Hexagonal Ti6AlCdP from first principles

This crystal was derived from Ti6Ga2P (P-62m) by replacing Ga by Cd, then replacing 50% of the Cd by Al in an ordered pattern.

Method
We optimised the atoms and lattice with plane-wave r2SCAN in VASP, keeping the symmetry. For comparison we relaxed it with PBEsol (GPAW) and the machine-learned potential PET-OMat-S.

Computing times, on virtual CPUs of a shared Intel Xeon server
Method | k-points | One run
r2SCAN (VASP) | 5×5×5 | not given
r2SCAN (GPAW) | 5×5×5 | 11 min on 8 CPUs
PBEsol (GPAW) | 5×5×5 | 4.2 min on 8 CPUs
r2SCAN+rVV10 (VASP) | 5×5×5 | not given
rMS-RPBEl (VASP) | 5×5×5 | not given
PET-OMat-S | n/a | under 1 s on 1 CPU
One run is the wall time to compute the 18-atom cell from scratch, at fixed geometry with those k-points, plus any analysis of its bands, orbitals and charges, which differs between methods.

The formation energy's elemental references include orthorhombic P. The density of states is a broadened average over interpolated bands, and can be 20% or more from the value at the Fermi level itself.

Structure
The crystal is hexagonal (P-62c). Its primitive cell in POSCAR format:
Ti6AlCdP
1.0
0 0 6.6102
7.2619 0 0
-3.631 6.289 0
P Ti Al Cd
2 12 2 2
Direct
0.25 0 0
0.75 0 0
0 0.2499 0.9952
0.5 0.2547 0.0048
0 0.7453 0.7501
0.5 0.7501 0.7453
0 0.0048 0.2547
0.5 0.9952 0.2499
0.25 0.6204 0
0.75 0.6204 0
0.25 0.3796 0.3796
0.75 0.3796 0.3796
0.25 0 0.6204
0.75 0 0.6204
0 0.3333 0.6667
0.5 0.6667 0.3333
0.5 0.3333 0.6667
0 0.6667 0.3333

Stability
At 0 K, PET-OMat-S finds no imaginary vibration in a supercell of 36 atoms. Its r2SCAN energy of mixing from Ti6Cd2P and Ti6Al2P in the P-62m structure is +13 meV/atom.

Properties
Method | Formation energy (eV/atom) | Volume per atom (Å³) | Bulk modulus (GPa) | Density of states within 0.4 eV of E_F (states/eV per atom)
r2SCAN | −0.456 | 16.77 | n/a | 1.01
PBEsol | −0.448 | 16.35 | n/a | 1.17
PET-OMat-S | −0.414 | 17.00 | 113 | n/a

It has no band gap in r2SCAN, and the states at the Fermi level are mainly Ti d.